Relaxed structures: PbHfO3

In PbHfO3, every Hf atom was replaced by Ti or Zr. Each began in the structure of PbHfO3, and the atoms and the lattice relaxed within its symmetry.

PbTiO3 (Pm-3m), held on the lattice of PbHfO3, relaxed in PBEsol (GPAW):
{"group": "Pm-3m", "cell": {"a": 4.125}, "sites": [["O", "3c", 0, 0.5, 0.5], ["Pb", "1a", 0, 0, 0], ["Ti", "1b", 0.5, 0.5, 0.5]]}
